Trigonal Hf2Zr3S10 from first principles

Hf2Zr3S10 was derived from Hf2Zr3O10 (R-3m; itself made from ZrO2 by substitution) by replacing O by S.

How was it computed?
VASP relaxed the cell in PBE, with PBE PAW potentials (S, Zr_sv, Hf_pv), a 520 eV cutoff, Gaussian smearing of 0.1 eV.

Computing times, on virtual CPUs of a shared server
Method | k-points | One run
PBE (VASP) | 8×8×8 | 3.1 min on 8 CPUs
One run is the wall time to compute the 15-atom cell from scratch, at fixed geometry with those k-points, plus any analysis of its bands, orbitals and charges, which differs between methods.

A machine-learned potential finds that this structure, once disturbed, distorts and gains at least 232 meV per atom. The formation energy's elemental references include the S8 molecule.

Where are the atoms?
The crystal is trigonal (R-3m). Its primitive cell in POSCAR format:
Hf2Zr3S10
1.0
0 -2.2151 -3.8367
0 4.4302 0
17.9034 0 2.5578
S Zr Hf
10 3 2
Direct
0.8989 0.9494 0.8483
0.2996 0.6498 0.9494
0.7004 0.3502 0.0506
0.1011 0.0506 0.1517
0.4983 0.7491 0.2474
0.8989 0.4494 0.3483
0.2996 0.1498 0.4494
0.7004 0.8502 0.5506
0.1011 0.5506 0.6517
0.5017 0.2509 0.7526
0 0 0
0.5992 0.7996 0.3987
0.4008 0.2004 0.6013
0.2003 0.6001 0.8004
0.7997 0.3999 0.1996

Hf has 8 S at 2.66 to 2.70 Å; Zr has 8 S at 2.71 to 2.72 Å.

What does the calculation predict?
Property | PBE
Formation energy (eV/atom) | −1.251
Volume per atom (Å³) | 20.29

It has no band gap in PBE. Local-orbital PBE in the program CP2K has no result, as it relaxes the crystal to another structure. The machine-learned potential MACE-MPA-0 has no result, as it relaxes the crystal to another structure.